Crystal record: SiPN3 (Amm2)

This crystal was built from TiPN3 (Amm2) by replacing Ti by Sn, then replacing Sn by Si.

Structure relaxed by PBE in our DFT code. Also run on that structure: the hybrid PBE0@PBE (GPAW). Relaxed separately: the machine-learned potential PET-OMat-S and r2SCAN (our DFT code).

Computing times, on virtual CPUs of a shared Intel Xeon (Granite Rapids) server
Method | k-points | One run
PBE (our DFT code) | 9×6×6 | 16 s on 1 CPU
r2SCAN (our DFT code) | 9×6×6 | 12 s on 1 CPU
PBE0@PBE (GPAW) | 5×3×3 | not given
PET-OMat-S | n/a | under 1 s on 1 CPU
One run is the wall time to compute the 5-atom cell from scratch, at fixed geometry with those k-points, plus any analysis of its bands, orbitals and charges, which differs between methods.

The PBE0@PBE k-mesh misses a band edge, which was reached by a step of 0.65 eV along the PBE bands. The formation energy's elemental references include orthorhombic P.

The crystal is orthorhombic (Amm2). Its primitive cell in extended XYZ format, in Å:
5
Lattice="2.7364 0 0 0 -2.5592 -3.9458 0 2.5592 -3.9458" pbc="T T T"
N 1.368 1.168 -4.207
N 0 0 -6.357
N 1.368 -1.168 -4.207
P 1.368 0 -7.318
Si 0 0 -4.522

Si has 5 N at 1.83 Å; P has 4 N at 1.62 to 1.67 Å.

Property | Method and value
Band gap (eV) | PBE gives 1.30, PBE0@PBE gives 3.36, r2SCAN gives 1.85
Formation energy (eV/atom) | PBE gives −0.567, PET-OMat-S gives −0.680, r2SCAN gives −0.750
Volume per atom (Å³) | PBE gives 11.05, PET-OMat-S gives 11.03, r2SCAN gives 10.80
Mean static permittivity | PBE gives 9.0, r2SCAN gives 8.6
Harmonic-mean electron mass (m_e) | PBE gives 0.519, r2SCAN gives 0.525
Harmonic-mean hole mass (m_e) | PBE gives 0.76, r2SCAN gives 0.74
Long-wavelength refractive index | PBE gives 2.09, r2SCAN gives 2.01

In PBE the gap is indirect; the valence edge is mainly N p. In VASP, PBE gives a formation energy of −0.614 eV/atom. Local-orbital LDA in the program SIESTA disagrees on the formation energy, giving −1.119 eV/atom.

At 0 K, PBE finds it unstable against strain.